Computed properties of Sn2SSe2Te (Pm)

The starting structure is that of SnSSe (P3m1), with half of the S replaced by Te in one ordered arrangement.

Method
r2SCAN+D3(BJ): meta-GGA DFT (VASP), gave the structure
rev-vdW-DF2: plane-wave DFT (VASP), relaxed for itself
PBEsol: plane-wave DFT (GPAW), at the r2SCAN+D3(BJ) geometry

Computing times, on virtual CPUs of a shared Intel Xeon server
Method | k-points | One run
r2SCAN+D3(BJ) (VASP) | 6×9×5 | not given
r2SCAN+D3(BJ) (GPAW) | 6×9×5 | 3.6 min on 8 CPUs
rev-vdW-DF2 (VASP) | 6×9×5 | not given
PBEsol (GPAW) | 6×9×5 | 4.1 min on 2 CPUs
r2SCAN+D3(BJ) (VASP, second run) | 6×9×5 | not given
One run is the wall time to compute the 6-atom cell from scratch, at fixed geometry with those k-points, plus any analysis of its bands, orbitals and charges, which differs between methods.

Spin-orbit coupling is left out of the properties listed below, though the crystal holds Te. The formation energy's elemental references include the S8 molecule. The density of states is a broadened average over interpolated bands, and can be 20% or more from the value at the Fermi level itself.

Properties
Property | r2SCAN+D3(BJ) | rev-vdW-DF2 | PBEsol
Band gap (eV) | 0.10 | 0.00 | 0.00
Formation energy (eV/atom) | −0.376 | −0.301 | n/a
Volume per atom (Å³) | 27.27 | 26.92 | n/a
Density of states at E_F (states/eV per atom) | n/a | 0.16 | 0.11

Structure
The crystal is monoclinic (Pm). Its primitive cell in extended XYZ format, in Å:
6
Lattice="6.3482 0 0.0174 0 3.8743 0 0.0179 0 6.653" pbc="T T T"
S 4.953 0 2.276
Se 1.56 0 0.017
Se 1.616 1.937 3.292
Sn 0.057 0 4.399
Sn 6.328 1.937 1.163
Te 4.575 1.937 5.539